Hexagonal Ag3Rh from first principles

This crystal was built from Ru3Rh (P-6m2; itself made from Ru by substitution) by replacing Ru by Ag.

PBEsol: plane-wave DFT, gave the structure
PET-OMat-S: machine-learned potential, relaxed for itself
r2SCAN: meta-GGA DFT, relaxed for itself

Computing times, on virtual CPUs of a shared Intel Xeon (Granite Rapids) server
Method | k-points | One run
PBEsol | 16×16×5 | 2.3 min on 1 CPU
r2SCAN | 16×16×5 | 2.1 min on 1 CPU
PET-OMat-S | n/a | under 1 s on 1 CPU
One run is the wall time to compute the 4-atom cell from scratch, at fixed geometry with those k-points, plus any analysis of its bands, orbitals and charges, which differs between methods.

The density of states is a broadened average over interpolated bands, and can be 20% or more from the value at the Fermi level itself. The Fermi velocity is from interpolated bands, which at times puts it 10 to 20% too low. Bulk Ag3Rh was computed with parallel spins. At its relaxed geometry under PBEsol, the lower of two antiparallel starts ends within 15 meV per magnetic atom, so the true order is left open.

The crystal is hexagonal, P-6m2 (No. 187), with a = 2.783 Å, c = 9.405 Å. Its sites are Ag 1e (2/3, 1/3, 0), 2g (0, 0, 0.255); Rh 1f (2/3, 1/3, 1/2).

Formation energy (eV/atom): PBEsol gives 0.143, PET-OMat-S gives 0.128
Spin moment per atom (μB): PBEsol gives 0.09, r2SCAN gives 0.11
Volume per atom (Å³): PBEsol gives 15.77, PET-OMat-S gives 16.69, r2SCAN gives 16.26
Bulk modulus (GPa): PET-OMat-S gives 117
Density of states at E_F (states/eV per atom): PBEsol gives 0.70, r2SCAN gives 0.62
Highest phonon at Γ (cm⁻¹): PBEsol gives 203, PET-OMat-S gives 189, r2SCAN gives 191
Mean Fermi velocity (10⁵ m/s): PBEsol gives 4.7, r2SCAN gives 5.4

It has no band gap in PBEsol, and the states at the Fermi level are mainly Rh d. With 21×21×6 k-points in place of 16×16×5, PBEsol gives a spin moment per atom of 0.05 μB.

At 0 K, PBEsol finds no imaginary vibration at the zone centre. In PBEsol it is unstable against its elements.